Relaxed structures: AgTcO4

Films of AgTcO4 were cut with (001) or (101) faces. Each has the bulk's composition, and bare surfaces. The in-plane lattice was held at the bulk's, and all atoms relaxed.

AgTcO4 (I41/a), relaxed in PBE (CP2K):
{"group": "I4_1/a", "origin": 2, "cell": {"a": 5.438, "c": 11.825}, "sites": [["Ag", "4b", 0, 0.25, 0.625], ["O", "16f", 0.1295, 0.4817, 0.2082], ["Tc", "4a", 0, 0.25, 0.125]]}

The (001) surface of AgTcO4 (I41/a), 11.1 Å film, relaxed in PBE (CP2K):
24
Lattice="5.4351 0 0 0 5.4351 0 0 0 23.2268" pbc="T T F"
O 0.808 1.17 6.12
O 4.628 4.265 6.12
Tc 0 0 7.099
Ag 2.718 2.718 7.38
O 4.196 0.814 8.057
O 1.239 4.621 8.057
O 1.243 1.954 9.183
O 4.193 3.481 9.183
Ag 2.718 0 10.074
Tc 0 2.718 10.152
O 4.692 1.474 11.125
O 0.743 3.961 11.125
O 1.975 1.474 12.102
O 3.461 3.961 12.102
Tc 2.718 2.718 13.075
Ag 0 0 13.153
O 3.96 1.954 14.043
O 1.475 3.481 14.043
O 1.478 0.814 15.17
O 3.957 4.621 15.17
Ag 0 2.718 15.847
Tc 2.718 0 16.128
O 3.525 1.17 17.106
O 1.91 4.265 17.106
